Relaxed structures: KNbO3

A uniaxial stress strained KNbO3 along [0001]. Positive strain is tensile. Indices refer to the conventional cell of the ordered crystal (R3m). On the cubic axes of the simpler crystal in which K and Nb aren't told apart, [0001] is of the type <111>. The atoms and the rest of the lattice relaxed, so that the only stress is the imposed one.

KNbO3 (R3m), -2% uniaxial strain along [0001], relaxed in PBE (VASP):
{"group": "R3m", "cell": {"a": 5.756, "c": 6.918}, "sites": [["K", "3a", 0, 0, 0.0139], ["Nb", "3a", 0, 0, 0.5011], ["O", "9b", 0.0036, 0.5018, 0.0305]]}

KNbO3 (R3m), -1% uniaxial strain along [0001], relaxed in PBE (VASP):
{"group": "R3m", "cell": {"a": 5.745, "c": 6.989}, "sites": [["K", "3a", 0, 0, 0.0134], ["Nb", "3a", 0, 0, 0.5003], ["O", "9b", 0.0037, 0.5018, 0.0309]]}

KNbO3 (R3m), +1% uniaxial strain along [0001], relaxed in PBE (VASP):
{"group": "R3m", "cell": {"a": 5.726, "c": 7.13}, "sites": [["K", "3a", 0, 0, 0.9878], ["Nb", "3a", 0, 0, 0.5015], ["O", "9b", 0.1686, 0.3371, 0.3014]]}

KNbO3 (R3m), +2% uniaxial strain along [0001], relaxed in PBE (VASP):
{"group": "R3m", "cell": {"a": 5.718, "c": 7.201}, "sites": [["K", "3a", 0, 0, 0.9886], ["Nb", "3a", 0, 0, 0.5024], ["O", "9b", 0.1686, 0.3372, 0.3008]]}

KNbO3 (R3m), +2% uniaxial strain along [0001], other dimensions held, relaxed in PBE (VASP):
{"group": "R3m", "cell": {"a": 5.735, "c": 7.201}, "sites": [["K", "3a", 0, 0, 0.9889], ["Nb", "3a", 0, 0, 0.5029], ["O", "9b", 0.1689, 0.3378, 0.3006]]}
